Relaxed structures from a DFT study of interstitial Si in SnO (P4/nmm)

They can include metastable forms and reference structures, such as a clean host or a free molecule. Learned potentials proposed many of the starting structures, and made any amorphous part.

A periodic cell (O24SiSn24, charge +2), relaxed in r2SCAN+rVV10:
49
Lattice="7.5891 -3.7946 4.7668 3.7946 7.5891 -4.7668 -3.7946 7.5891 4.7668" pbc="T T T"
Sn 3.24 2.989 -1.211
Sn 6.522 6.816 -1.139
Sn 2.866 6.694 -1.025
Sn 2.669 10.42 -0.982
O 1.01 1.937 -0.788
O 6.576 4.86 -0.145
O 2.995 4.704 0.011
O 8.355 6.78 -0.013
O 4.621 10.499 -0.013
O 4.975 2.843 0.122
O 8.445 2.899 0.108
O 0.994 6.472 0.072
O 4.717 6.775 0.144
O 3.059 1.193 0.164
O 2.725 8.555 0.169
O 0.876 10.488 0.234
O 10.162 4.939 0.286
Sn 0.957 4.569 1.101
Sn 4.891 0.901 1.183
Sn 4.848 4.785 1.215
Sn 8.268 4.879 1.231
Sn 0.868 8.477 1.212
Sn 0.974 12.497 1.202
Sn 4.73 8.651 1.277
Sn 0.465 1.409 1.575
Sn -0.457 6.198 3.152
Sn 6.445 -1.087 3.508
Sn 6.775 2.733 3.525
Sn 2.869 2.855 3.648
Sn 2.992 6.578 3.638
Sn 6.739 6.713 3.649
Sn 2.904 10.43 3.618
Sn 6.497 10.592 3.764
Si -1.958 8.074 4.07
O 6.779 0.672 4.647
O 6.784 4.685 4.604
O 4.927 2.756 4.667
O -1.099 4.821 4.658
O 1.02 6.558 4.672
O 4.905 6.609 4.794
O 2.961 8.427 4.75
O 6.718 8.745 4.817
O 2.819 1.134 4.944
O 2.956 4.674 4.87
O -2.94 7.113 5.005
Sn 4.916 4.651 5.824
Sn 4.802 0.971 5.887
Sn 0.942 4.754 5.919
Sn 4.788 8.525 5.968

A periodic cell (O24SiSn24, charge +4), relaxed in r2SCAN+rVV10:
49
Lattice="7.5891 -3.7946 4.7668 3.7946 7.5891 -4.7668 -3.7946 7.5891 4.7668" pbc="T T T"
Sn 4.23 8.625 -2.763
Sn 3.153 3.068 -1.432
Sn 6.602 6.647 -1.084
Sn 2.852 6.746 -0.957
Sn 2.845 10.385 -0.907
O 1.178 2.665 -0.597
O 2.896 4.801 -0.141
O 4.703 2.836 0.025
O 8.565 2.976 -0.022
O 8.587 6.509 0.001
O 0.976 6.624 0.049
O 6.537 4.748 0.091
O 4.719 6.707 0.133
O 6.734 8.483 0.136
O 4.781 10.411 0.107
O 0.957 10.467 0.07
O 2.84 8.566 0.257
Sn 1.027 4.638 1.029
Sn 0.977 12.47 1.045
Sn 4.669 0.939 1.083
Sn 4.687 4.731 1.243
Sn 8.321 4.742 1.225
Sn 0.94 8.54 1.32
Sn 4.814 8.531 1.312
Sn -0.623 6.408 3.356
Sn 6.492 10.348 3.441
Sn 6.503 -0.879 3.465
Sn 2.823 10.442 3.649
Sn 6.634 2.858 3.703
Sn 6.639 6.612 3.699
Sn 2.955 6.652 3.723
Sn 2.928 2.812 3.761
Si -2.608 8.522 4.054
O -2.665 6.796 4.179
O -0.923 8.491 4.245
O 7.13 -2.817 4.7
O 6.708 0.833 4.717
O -0.914 4.718 4.701
O 6.67 8.635 4.681
O 1.006 6.601 4.756
O 2.899 8.586 4.846
O 2.961 4.734 4.922
O 6.64 4.736 4.896
O 4.833 2.812 4.987
O 4.813 6.661 4.962
Sn 4.831 0.834 5.987
Sn 4.791 4.735 5.979
Sn 0.987 4.756 5.994
Sn 4.795 8.648 5.96

A periodic cell (O24SiSn24), relaxed in r2SCAN+rVV10:
49
Lattice="7.5891 -3.7946 4.7668 3.7946 7.5891 -4.7668 -3.7946 7.5891 4.7668" pbc="T T T"
Sn 4.732 8.519 -2.337
Sn 3.006 2.958 -1.338
Sn 2.826 6.599 -1.103
Sn 6.57 6.673 -0.982
Sn 2.87 10.405 -1.021
O 0.989 2.546 -0.638
Si 0.992 0.968 -0.028
O 4.811 2.836 -0.031
O 6.686 4.745 0.033
O 2.823 4.543 0.144
O 0.973 10.494 0.107
O 4.681 6.531 0.191
O 0.925 6.581 0.24
O 2.773 8.522 0.168
O 6.678 8.54 0.224
O 4.702 10.535 0.179
Sn 4.715 0.967 1.077
Sn 8.642 4.746 1.079
Sn 0.958 12.421 1.102
Sn 4.743 4.649 1.279
Sn 0.996 4.676 1.252
Sn 0.942 8.539 1.256
Sn 4.705 8.522 1.264
Sn 6.553 -0.865 3.388
Sn -0.778 6.586 3.394
Sn 6.539 10.403 3.371
Sn 2.91 6.613 3.637
Sn 6.755 6.645 3.565
Sn 2.875 10.444 3.612
Sn 2.839 2.848 3.668
Sn 6.763 2.786 3.671
O -2.813 6.959 4.15
O 6.752 -2.822 4.461
O -0.99 8.559 4.472
O 4.764 -0.943 4.724
O 6.79 0.783 4.745
O 6.771 4.758 4.669
O -0.991 4.855 4.695
O 0.961 6.676 4.731
O 4.878 6.665 4.679
O 2.896 8.532 4.748
O 6.751 8.663 4.656
O 4.789 10.454 4.717
O 4.938 2.782 4.851
O 2.9 4.832 4.937
Sn 4.884 4.766 5.867
Sn 4.821 8.554 5.892
Sn 4.855 0.915 5.957
Sn 0.946 4.838 5.978

A periodic cell (O24SiSn24, charge -2), relaxed in r2SCAN+rVV10:
49
Lattice="7.5891 -3.7946 4.7668 3.7946 7.5891 -4.7668 -3.7946 7.5891 4.7668" pbc="T T T"
Sn 4.714 8.506 -2.429
Sn 3.006 2.954 -1.326
Sn 2.827 6.656 -1.173
Sn 2.858 10.396 -1.207
Sn 6.576 6.611 -1.121
O 0.961 2.485 -0.747
Si 0.984 0.954 -0.067
O 4.797 2.817 0.021
O 8.591 2.854 0.009
O 4.664 6.505 0.114
O 2.732 8.547 0.097
O 2.783 4.469 0.176
O 6.688 4.65 0.225
O 6.672 8.544 0.15
O 0.923 6.577 0.289
O 0.884 10.514 0.261
Sn 4.679 0.936 1.102
Sn 8.662 4.757 1.167
Sn 4.708 8.541 1.167
Sn 0.985 12.411 1.239
Sn 0.994 4.689 1.307
Sn 4.736 4.673 1.301
Sn 0.936 8.556 1.261
Sn 6.483 -0.873 3.423
Sn -0.787 6.554 3.411
Sn 6.508 10.397 3.365
Sn 2.782 2.784 3.542
Sn 2.933 6.641 3.631
Sn 6.821 6.699 3.617
Sn 6.818 2.751 3.679
Sn 2.881 10.47 3.695
O -2.835 7.004 4.024
O 6.698 -2.841 4.437
O -0.978 8.545 4.468
O 6.793 4.747 4.62
O 1.005 6.688 4.725
O 4.924 6.704 4.677
O 6.79 8.72 4.705
O 6.854 0.761 4.771
O 4.997 2.768 4.806
O 0.889 2.969 4.832
O 2.908 8.532 4.802
O 4.816 -0.935 4.861
O 2.949 4.872 4.881
O -1.017 5.011 4.877
Sn 4.89 4.736 5.816
Sn 4.85 8.558 5.924
Sn 4.807 0.939 5.983
Sn 0.958 4.822 5.963

A periodic cell (O24SiSn24, charge -1, atomic moments summing to 0.6 μB), relaxed in r2SCAN+rVV10:
49
Lattice="7.5891 -3.7946 4.7668 3.7946 7.5891 -4.7668 -3.7946 7.5891 4.7668" pbc="T T T"
Sn 4.713 8.534 -2.383
Sn 3.006 2.954 -1.345
Sn 2.83 6.618 -1.124
Sn 2.833 10.437 -1.085
Sn 6.586 6.627 -1.048
O 0.974 2.522 -0.707
Si 0.991 0.961 -0.053
O 4.795 2.826 -0.01
O 2.805 4.526 0.131
O 2.755 8.531 0.131
O 4.692 10.549 0.134
O 6.685 4.697 0.15
O 4.677 6.517 0.157
O 0.933 6.569 0.247
O 6.674 8.54 0.177
O 0.935 10.51 0.198
Sn 4.697 0.95 1.086
Sn 8.662 4.744 1.14
Sn 4.711 8.532 1.207
Sn 0.967 12.452 1.182
Sn 0.994 4.651 1.27
Sn 4.735 4.66 1.286
Sn 0.951 8.539 1.258
Sn 6.513 -0.874 3.41
Sn -0.781 6.567 3.399
Sn 6.534 10.402 3.369
Sn 2.814 2.826 3.619
Sn 2.922 6.628 3.627
Sn 6.793 6.674 3.602
Sn 6.787 2.77 3.671
Sn 2.881 10.467 3.66
O -2.82 6.966 4.096
O 6.737 -2.832 4.444
O -0.988 8.551 4.451
O 6.789 4.748 4.658
O 0.985 6.68 4.727
O 4.897 6.678 4.681
O 6.762 8.684 4.681
O 4.801 10.454 4.745
O 4.792 -0.951 4.809
O 6.797 0.781 4.759
O 4.942 2.784 4.803
O -1 4.92 4.795
O 2.905 8.54 4.775
O 2.925 4.827 4.887
Sn 4.888 4.747 5.833
Sn 4.838 8.556 5.908
Sn 4.828 0.931 5.968
Sn 0.957 4.829 5.976

A periodic cell (O24SiSn24, charge +1, atomic moments summing to 0.6 μB), relaxed in r2SCAN+rVV10:
49
Lattice="7.5891 -3.7946 4.7668 3.7946 7.5891 -4.7668 -3.7946 7.5891 4.7668" pbc="T T T"
Sn 4.775 8.527 -2.314
Sn 2.989 2.963 -1.359
Sn 2.831 6.621 -1.034
Sn 6.578 6.64 -0.967
Sn 2.897 10.391 -0.999
O 0.992 2.642 -0.469
O 4.755 2.826 -0.056
Si 1.003 0.962 -0.022
O 2.83 4.635 0.042
O 6.653 4.718 0.079
O 0.983 10.47 0.065
O 4.702 6.547 0.224
O 0.934 6.601 0.16
O 2.801 8.522 0.198
O 6.705 8.499 0.237
O 4.742 10.502 0.217
Sn 4.729 0.966 1.065
Sn 0.969 4.65 1.147
Sn 8.643 4.727 1.07
Sn 0.972 12.428 1.058
Sn 4.727 4.646 1.263
Sn 0.937 8.546 1.254
Sn 4.729 8.508 1.301
Sn 6.571 -0.858 3.384
Sn -0.783 6.568 3.387
Sn 6.581 10.384 3.361
Sn 2.91 6.639 3.623
Sn 6.723 6.631 3.58
Sn 2.859 10.454 3.597
Sn 6.711 2.831 3.655
Sn 2.878 2.842 3.769
O -2.796 6.866 4.291
O 6.83 -2.831 4.402
O -1.042 8.553 4.397
O 6.732 8.622 4.637
O 4.794 -0.99 4.701
O 6.731 0.846 4.707
O -0.94 4.813 4.695
O 6.714 4.758 4.727
O 0.961 6.688 4.708
O 4.839 6.678 4.719
O 4.816 10.484 4.66
O 2.897 8.569 4.754
O 4.865 2.804 4.863
O 2.895 4.807 4.876
Sn 4.842 4.787 5.899
Sn 4.827 8.589 5.866
Sn 4.859 0.888 5.967
Sn 0.946 4.837 5.97

A periodic cell (O24SiSn24, charge +3, atomic moments summing to 0.8 μB), relaxed in r2SCAN+rVV10:
49
Lattice="7.5891 -3.7946 4.7668 3.7946 7.5891 -4.7668 -3.7946 7.5891 4.7668" pbc="T T T"
Sn 3.007 2.951 -1.416
Sn 2.916 6.693 -0.964
Sn 6.556 6.658 -0.895
Sn 2.913 10.377 -0.946
O 1.028 2.668 -0.463
Si 1.023 0.977 -0.059
O 4.736 2.821 -0.085
O 2.866 4.707 -0.096
O 1.005 6.624 0.029
O 0.988 10.437 0.038
O 6.63 4.746 0.099
O 2.843 8.537 0.244
O 4.706 6.576 0.301
O 6.661 8.484 0.325
O 4.731 10.473 0.298
Sn 4.737 0.964 1.053
Sn 0.997 4.681 1.053
Sn 8.647 4.747 1.069
Sn 0.967 12.399 1.06
Sn 4.705 4.613 1.237
Sn 0.914 8.525 1.239
Sn 4.712 8.509 1.436
Sn 1.032 0.974 2.403
Sn 6.58 -0.845 3.373
Sn -0.785 6.556 3.381
Sn 6.596 10.394 3.388
Sn 6.686 2.834 3.59
Sn 2.913 6.649 3.617
Sn 6.697 6.612 3.593
Sn 2.868 10.462 3.601
Sn 2.807 2.771 3.905
O -2.791 6.859 4.348
O 6.856 -2.8 4.424
O -1.043 8.545 4.363
O 6.737 8.597 4.635
O 4.772 -0.969 4.676
O 6.737 0.888 4.689
O 6.678 4.707 4.731
O -0.934 4.775 4.69
O 0.968 6.686 4.692
O 4.821 10.519 4.671
O 4.77 2.764 4.781
O 2.868 4.726 4.796
O 4.813 6.663 4.764
O 2.911 8.584 4.772
Sn 4.806 4.756 5.875
Sn 4.834 8.603 5.854
Sn 4.885 0.878 5.971
Sn 0.929 4.86 5.978

A periodic cell (O50SiSn50), relaxed in r2SCAN+rVV10:
101
Lattice="0 -11.3837 4.7668 -7.5891 3.7946 9.5336 -11.3837 3.7946 -4.7668" pbc="T T T"
Sn -12.309 -0.919 -1.111
Sn -8.573 -0.909 -1.079
Sn -8.509 2.818 -0.971
Sn -12.279 2.887 -0.943
O -10.455 -4.995 -0.502
O -2.818 -0.943 -0.077
Si -10.434 -6.621 0.028
O -12.281 -2.927 -0.038
O -8.63 -2.901 -0.029
O -6.693 -1.005 0.046
O -4.74 -2.834 0.081
O -10.463 -0.958 0.127
O -4.758 0.895 0.066
O -12.312 0.951 0.075
O -14.215 2.821 0.066
O -8.541 0.905 0.191
O -10.415 2.801 0.259
Sn -6.706 -6.607 1.102
Sn -2.784 -2.788 1.146
Sn -2.774 0.927 1.101
Sn -10.465 -2.852 1.169
Sn -6.685 -2.897 1.176
Sn -14.216 0.918 1.222
Sn -10.434 0.924 1.339
Sn -6.614 0.885 1.287
Sn -14.263 4.724 1.281
Sn -10.417 -6.633 2.49
Sn -1.077 -8.47 3.409
Sn -16.136 2.844 3.617
Sn -8.546 2.833 3.616
Sn -12.346 2.867 3.62
Sn -4.808 -8.562 3.683
Sn -4.733 -4.771 3.666
Sn -12.344 -0.975 3.662
Sn -8.539 -0.986 3.653
Sn -4.711 -0.975 3.654
Sn -8.56 -4.793 3.844
Sn -12.344 -4.716 3.77
O -18.011 6.926 4.277
O -0.849 -10.435 4.489
O -2.853 -8.58 4.737
O -6.615 2.84 4.731
O -16.184 4.835 4.726
O -4.726 -6.652 4.819
O -6.62 -4.753 4.845
O -2.788 -4.779 4.796
O -4.712 -2.878 4.826
O -10.433 -0.952 4.793
O -6.624 -0.971 4.791
O -14.232 -0.927 4.8
O -8.531 0.932 4.772
O -4.723 0.914 4.79
O -16.129 0.958 4.782
O -12.352 0.959 4.767
O -10.444 2.845 4.774
O -14.269 2.896 4.77
O -12.345 4.776 4.79
O -14.253 -4.751 4.912
O -8.531 -2.852 4.855
O -12.34 -2.812 4.925
O -6.6 -8.564 4.969
O -8.481 -6.652 5.044
O -12.363 -6.639 5.019
O -10.441 -4.695 5.024
Sn -10.449 0.949 5.925
Sn -14.233 0.983 5.939
Sn -6.633 0.952 5.917
Sn -17.995 4.748 5.923
Sn -14.252 4.79 5.941
Sn -2.811 -6.69 5.963
Sn -14.266 -2.809 5.994
Sn -6.611 -2.841 5.987
Sn -10.432 -6.638 6.131
Sn -6.575 -6.648 6.086
Sn -10.442 -2.792 6.063
Sn -16.014 -4.784 8.184
Sn -16.037 -0.847 8.166
Sn -8.622 2.78 8.158
Sn -4.682 -8.561 8.404
Sn -12.303 -4.705 8.41
Sn -8.545 -4.724 8.382
Sn -4.714 -4.728 8.366
Sn -12.297 -0.902 8.389
Sn -8.49 -0.937 8.381
Sn -12.384 2.831 8.399
O -16.229 -2.809 9.266
O -8.546 -6.643 9.52
O -4.723 -6.632 9.502
O -14.239 -4.689 9.511
O -6.634 -4.736 9.504
O -8.526 -2.827 9.542
O -14.254 -0.935 9.471
O -10.368 -0.873 9.531
O -8.433 1.041 9.483
O -10.432 -4.711 9.577
O -12.321 -2.784 9.572
O -6.622 -0.935 9.625
Sn -6.63 -6.64 10.624
Sn -10.441 -6.639 10.698
Sn -6.633 -2.867 10.71
Sn -10.422 -2.794 10.704

A periodic cell (O50SiSn50, charge +3, atomic moments summing to 0.8 μB), relaxed in r2SCAN+rVV10:
101
Lattice="0 -11.3837 4.7668 -7.5891 3.7946 9.5336 -11.3837 3.7946 -4.7668" pbc="T T T"
Sn -12.298 -0.909 -1.166
Sn -8.561 -0.899 -1.158
Sn -12.267 2.891 -0.906
Sn -8.581 2.902 -0.882
O -10.429 -4.926 -0.428
O -12.274 -2.893 -0.129
O -8.583 -2.885 -0.119
O -2.821 -0.909 -0.134
Si -10.429 -6.624 -0.031
O -4.749 -2.822 0.005
O -10.427 -0.952 0.047
O -6.697 -0.959 0.011
O -4.766 0.947 0.013
O -14.209 2.837 0.034
O -12.299 0.96 0.053
O -8.558 0.973 0.071
O -10.435 2.835 0.316
Sn -10.428 -2.896 1.041
Sn -2.808 0.946 1.032
Sn -6.654 -6.603 1.052
Sn -6.68 -2.881 1.109
Sn -2.799 -2.785 1.092
Sn -14.22 0.909 1.186
Sn -6.625 0.922 1.201
Sn -10.428 0.885 1.296
Sn -14.295 4.709 1.26
Sn -10.425 -6.626 2.453
Sn -1.033 -8.461 3.34
Sn -4.781 -8.536 3.606
Sn -4.719 -4.769 3.639
Sn -12.329 -0.967 3.618
Sn -8.542 -0.98 3.632
Sn -4.726 -0.971 3.625
Sn -16.117 2.84 3.589
Sn -8.55 2.836 3.613
Sn -12.354 2.881 3.635
Sn -12.277 -4.801 3.864
Sn -8.572 -4.8 3.894
O -0.78 -10.427 4.397
O -18.016 6.854 4.355
O -2.805 -8.587 4.638
O -16.101 0.948 4.736
O -12.354 0.961 4.737
O -6.627 2.835 4.712
O -16.16 4.819 4.657
O -6.643 -8.515 4.831
O -4.69 -6.667 4.796
O -14.206 -4.786 4.808
O -6.623 -4.779 4.819
O -2.788 -4.772 4.769
O -12.313 -2.87 4.814
O -8.541 -2.87 4.846
O -4.714 -2.873 4.79
O -14.206 -0.959 4.768
O -10.445 -0.959 4.769
O -6.631 -0.982 4.766
O -8.543 0.93 4.753
O -4.736 0.92 4.768
O -14.257 2.904 4.782
O -10.453 2.851 4.767
O -12.357 4.794 4.797
O -12.339 -6.65 5.073
O -8.52 -6.641 5.104
O -10.436 -4.732 5.083
Sn -18.004 4.781 5.821
Sn -2.766 -6.706 5.87
Sn -14.248 -2.834 5.921
Sn -6.646 0.948 5.892
Sn -14.224 0.968 5.902
Sn -10.452 0.952 5.899
Sn -14.276 4.822 5.89
Sn -10.439 -2.773 6.044
Sn -6.601 -2.836 5.963
Sn -6.541 -6.645 6.055
Sn -10.436 -6.643 6.241
Sn -16.031 -4.791 8.142
Sn -16.028 -0.859 8.124
Sn -8.614 2.77 8.124
Sn -4.701 -4.743 8.349
Sn -8.495 -0.951 8.347
Sn -12.282 -0.913 8.343
Sn -4.707 -8.578 8.364
Sn -12.288 -4.708 8.383
Sn -8.524 -4.725 8.383
Sn -12.391 2.853 8.352
O -16.282 -2.825 9.184
O -14.248 -4.668 9.437
O -14.251 -0.957 9.42
O -8.471 1.017 9.434
O -4.708 -6.662 9.478
O -8.531 -6.636 9.512
O -6.605 -4.744 9.479
O -12.309 -2.802 9.542
O -8.513 -2.828 9.522
O -10.381 -0.888 9.502
O -10.414 -4.71 9.55
O -6.608 -0.933 9.552
Sn -6.62 -6.646 10.603
Sn -10.432 -6.628 10.678
Sn -6.612 -2.858 10.659
Sn -10.409 -2.796 10.68

A periodic cell (O50SiSn50), relaxed in r2SCAN+rVV10:
101
Lattice="0 -11.3837 4.7668 -7.5891 3.7946 9.5336 -11.3837 3.7946 -4.7668" pbc="T T T"
Sn -12.31 -0.913 -1.11
Sn -8.57 -0.912 -1.09
Sn -12.305 2.861 -0.958
Sn -8.535 2.849 -0.934
O -10.448 -4.981 -0.481
O -12.277 -2.919 -0.061
O -2.819 -0.943 -0.064
Si -10.439 -6.62 0.024
O -8.62 -2.902 -0.037
O -6.697 -0.996 0.043
O -4.744 -2.832 0.07
O -10.451 -0.955 0.122
O -12.317 0.943 0.106
O -8.545 0.93 0.145
O -4.756 0.904 0.062
O -14.227 2.825 0.1
O -10.419 2.808 0.268
Sn -6.702 -6.604 1.11
Sn -2.776 0.93 1.098
Sn -10.449 -2.859 1.151
Sn -6.679 -2.888 1.192
Sn -2.798 -2.796 1.168
Sn -14.228 0.912 1.244
Sn -10.438 0.922 1.335
Sn -6.62 0.896 1.264
Sn -14.266 4.718 1.288
Sn -10.42 -6.63 2.498
Sn -1.063 -8.467 3.393
Sn -4.705 -0.975 3.646
Sn -16.136 2.843 3.619
Sn -8.547 2.832 3.616
Sn -12.352 2.877 3.633
Sn -4.8 -8.556 3.672
Sn -4.734 -4.768 3.668
Sn -12.337 -0.968 3.652
Sn -8.531 -0.985 3.661
Sn -12.32 -4.753 3.811
Sn -8.534 -4.763 3.83
O -18.017 6.914 4.302
O -0.84 -10.431 4.471
O -2.841 -8.583 4.713
O -6.619 2.836 4.73
O -16.189 4.836 4.71
O -4.716 -6.659 4.827
O -2.793 -4.781 4.806
O -4.709 -2.874 4.82
O -10.443 -0.952 4.795
O -6.611 -0.969 4.793
O -14.22 -0.938 4.802
O -16.123 0.948 4.773
O -8.532 0.929 4.779
O -4.723 0.923 4.788
O -12.355 0.964 4.758
O -10.448 2.85 4.779
O -14.272 2.902 4.787
O -12.356 4.783 4.799
O -6.62 -8.556 4.925
O -14.228 -4.759 4.873
O -6.606 -4.751 4.878
O -12.335 -2.84 4.867
O -8.526 -2.836 4.894
O -12.362 -6.64 5.021
O -8.481 -6.648 5.044
O -10.439 -4.699 5.032
Sn -2.797 -6.699 5.939
Sn -14.23 0.98 5.933
Sn -10.454 0.951 5.924
Sn -6.629 0.951 5.925
Sn -18.007 4.746 5.917
Sn -14.269 4.806 5.926
Sn -14.252 -2.821 5.975
Sn -6.596 -2.832 6.011
Sn -10.431 -6.636 6.142
Sn -6.573 -6.644 6.086
Sn -10.439 -2.789 6.063
Sn -16.025 -4.784 8.176
Sn -16.029 -0.852 8.172
Sn -8.626 2.772 8.166
Sn -4.688 -8.569 8.393
Sn -12.309 -4.702 8.402
Sn -8.543 -4.726 8.389
Sn -4.711 -4.741 8.373
Sn -12.303 -0.904 8.384
Sn -8.499 -0.944 8.381
Sn -12.38 2.834 8.396
O -16.241 -2.811 9.258
O -8.547 -6.642 9.524
O -4.718 -6.649 9.51
O -14.248 -4.68 9.501
O -6.629 -4.745 9.509
O -8.526 -2.831 9.547
O -14.258 -0.937 9.487
O -10.376 -0.88 9.531
O -8.443 1.03 9.489
O -10.437 -4.71 9.572
O -12.328 -2.785 9.573
O -6.623 -0.94 9.623
Sn -6.631 -6.65 10.63
Sn -10.444 -6.632 10.701
Sn -6.629 -2.871 10.707
Sn -10.429 -2.797 10.71

A periodic cell (O50SiSn50, charge +1, atomic moments summing to 0.5 μB), relaxed in r2SCAN+rVV10:
101
Lattice="0 -11.3837 4.7668 -7.5891 3.7946 9.5336 -11.3837 3.7946 -4.7668" pbc="T T T"
Sn -12.315 -0.91 -1.11
Sn -8.575 -0.907 -1.094
Sn -12.303 2.856 -0.917
Sn -8.562 2.867 -0.886
O -10.451 -4.936 -0.404
O -12.294 -2.91 -0.074
O -2.822 -0.924 -0.078
Si -10.442 -6.623 0.03
O -8.606 -2.888 -0.048
O -4.749 -2.829 0.056
O -10.452 -0.964 0.11
O -6.699 -0.982 0.052
O -12.323 0.936 0.115
O -8.557 0.936 0.146
O -4.765 0.919 0.072
O -14.231 2.822 0.1
O -10.436 2.806 0.31
Sn -6.683 -6.607 1.105
Sn -10.454 -2.897 1.115
Sn -2.8 -2.796 1.145
Sn -2.804 0.931 1.094
Sn -6.686 -2.889 1.171
Sn -14.239 0.905 1.24
Sn -10.447 0.895 1.345
Sn -6.631 0.899 1.271
Sn -14.284 4.71 1.292
Sn -10.429 -6.637 2.509
Sn -1.056 -8.466 3.391
Sn -16.135 2.835 3.622
Sn -8.553 2.834 3.64
Sn -12.36 2.875 3.648
Sn -4.805 -8.557 3.666
Sn -4.736 -4.777 3.68
Sn -12.345 -0.97 3.657
Sn -8.542 -0.987 3.676
Sn -4.718 -0.975 3.665
Sn -12.306 -4.777 3.86
Sn -8.546 -4.772 3.868
O -0.804 -10.432 4.438
O -18.021 6.865 4.376
O -2.833 -8.597 4.7
O -6.625 2.836 4.749
O -16.176 4.82 4.701
O -4.711 -6.676 4.835
O -2.805 -4.787 4.815
O -4.718 -2.878 4.818
O -10.451 -0.958 4.805
O -6.624 -0.973 4.803
O -14.226 -0.941 4.814
O -8.547 0.93 4.789
O -4.733 0.922 4.798
O -16.123 0.952 4.785
O -12.359 0.957 4.767
O -14.268 2.899 4.805
O -10.459 2.854 4.794
O -12.37 4.791 4.815
O -6.636 -8.553 4.919
O -14.229 -4.765 4.874
O -6.61 -4.768 4.879
O -12.339 -2.85 4.871
O -8.532 -2.849 4.898
O -12.361 -6.654 5.057
O -8.494 -6.644 5.085
O -10.437 -4.707 5.069
Sn -2.79 -6.707 5.933
Sn -6.64 0.944 5.928
Sn -14.232 0.978 5.945
Sn -10.462 0.95 5.932
Sn -18.013 4.78 5.882
Sn -14.283 4.809 5.931
Sn -14.259 -2.824 5.981
Sn -6.601 -2.839 6.005
Sn -6.565 -6.648 6.097
Sn -10.443 -2.783 6.076
Sn -10.437 -6.64 6.192
Sn -16.039 -4.791 8.178
Sn -16.041 -0.849 8.174
Sn -8.624 2.77 8.164
Sn -4.702 -8.57 8.408
Sn -12.307 -4.705 8.414
Sn -8.539 -4.729 8.407
Sn -4.718 -4.741 8.394
Sn -8.501 -0.951 8.383
Sn -12.303 -0.909 8.391
Sn -12.393 2.843 8.401
O -16.283 -2.815 9.224
O -4.726 -6.653 9.526
O -8.545 -6.642 9.545
O -14.265 -4.672 9.493
O -6.628 -4.744 9.531
O -14.268 -0.953 9.477
O -10.386 -0.89 9.536
O -8.468 1.021 9.476
O -10.434 -4.712 9.58
O -12.328 -2.794 9.583
O -8.523 -2.829 9.555
O -6.626 -0.931 9.609
Sn -6.634 -6.648 10.648
Sn -10.449 -6.629 10.709
Sn -6.63 -2.854 10.711
Sn -10.424 -2.798 10.712

A periodic cell (O24SiSn24, charge +3, net moment 1 μB), relaxed in HSE06:
49
Lattice="7.5891 -3.7946 4.7668 3.7946 7.5891 -4.7668 -3.7946 7.5891 4.7668" pbc="T T T"
Sn 3.003 2.95 -1.402
Sn 2.912 6.691 -0.95
Sn 6.554 6.655 -0.873
Sn 2.92 10.377 -0.919
O 1.028 2.671 -0.462
Si 1.024 0.98 -0.1
O 4.736 2.821 -0.088
O 2.859 4.713 -0.102
O 1.01 6.623 0.027
O 0.994 10.432 0.032
O 6.626 4.75 0.098
O 2.848 8.534 0.247
O 4.702 6.578 0.299
O 6.662 8.483 0.323
O 4.738 10.471 0.308
Sn 4.753 0.963 1.037
Sn 0.962 12.384 1.046
Sn 1.001 4.691 1.054
Sn 8.632 4.747 1.069
Sn 4.698 4.617 1.218
Sn 0.915 8.522 1.222
Sn 4.717 8.505 1.43
Sn 1.038 0.982 2.409
Sn 6.583 -0.846 3.39
Sn -0.789 6.557 3.393
Sn 6.6 10.394 3.403
Sn 6.686 2.833 3.603
Sn 6.694 6.611 3.607
Sn 2.912 6.651 3.626
Sn 2.871 10.463 3.61
Sn 2.811 2.78 3.931
O -2.791 6.864 4.346
O -1.051 8.547 4.349
O 6.868 -2.798 4.414
O 6.735 8.596 4.636
O 4.765 -0.977 4.672
O 6.745 0.889 4.692
O 6.671 4.704 4.732
O -0.937 4.77 4.688
O 0.968 6.687 4.69
O 4.823 10.524 4.677
O 4.765 2.764 4.779
O 2.87 4.725 4.797
O 4.81 6.659 4.765
O 2.915 8.587 4.766
Sn 4.831 8.597 5.845
Sn 4.806 4.756 5.871
Sn 4.885 0.878 5.952
Sn 0.927 4.858 5.964

A periodic cell (O24SiSn24, charge +1, net moment 1 μB), relaxed in HSE06:
49
Lattice="7.5891 -3.7946 4.7668 3.7946 7.5891 -4.7668 -3.7946 7.5891 4.7668" pbc="T T T"
Sn 4.773 8.527 -2.336
Sn 2.978 2.962 -1.335
Sn 2.831 6.613 -1.028
Sn 6.594 6.635 -0.961
Sn 2.887 10.399 -0.992
O 0.987 2.634 -0.473
O 4.757 2.829 -0.054
Si 1.001 0.961 -0.037
O 2.826 4.632 0.057
O 6.661 4.721 0.08
O 0.984 10.472 0.072
O 4.706 6.543 0.203
O 0.93 6.597 0.159
O 2.794 8.519 0.179
O 6.713 8.5 0.219
O 4.739 10.507 0.197
Sn 4.74 0.97 1.062
Sn 8.634 4.722 1.072
Sn 0.965 12.414 1.06
Sn 0.964 4.662 1.153
Sn 4.729 4.655 1.247
Sn 0.931 8.539 1.234
Sn 4.731 8.51 1.258
Sn 6.573 -0.865 3.406
Sn -0.787 6.576 3.409
Sn 6.588 10.388 3.376
Sn 2.914 6.641 3.647
Sn 6.726 6.634 3.596
Sn 2.863 10.457 3.615
Sn 6.705 2.824 3.674
Sn 2.879 2.849 3.773
O -2.794 6.873 4.284
O 6.837 -2.834 4.394
O -1.05 8.558 4.393
O 6.736 8.624 4.639
O 4.794 -1.001 4.71
O 6.735 0.842 4.713
O -0.952 4.812 4.695
O 6.71 4.758 4.72
O 0.961 6.696 4.716
O 4.845 6.679 4.725
O 4.819 10.483 4.667
O 2.902 8.57 4.762
O 4.866 2.807 4.866
O 2.895 4.812 4.884
Sn 4.844 4.787 5.893
Sn 4.834 8.587 5.855
Sn 4.859 0.889 5.953
Sn 0.94 4.83 5.953
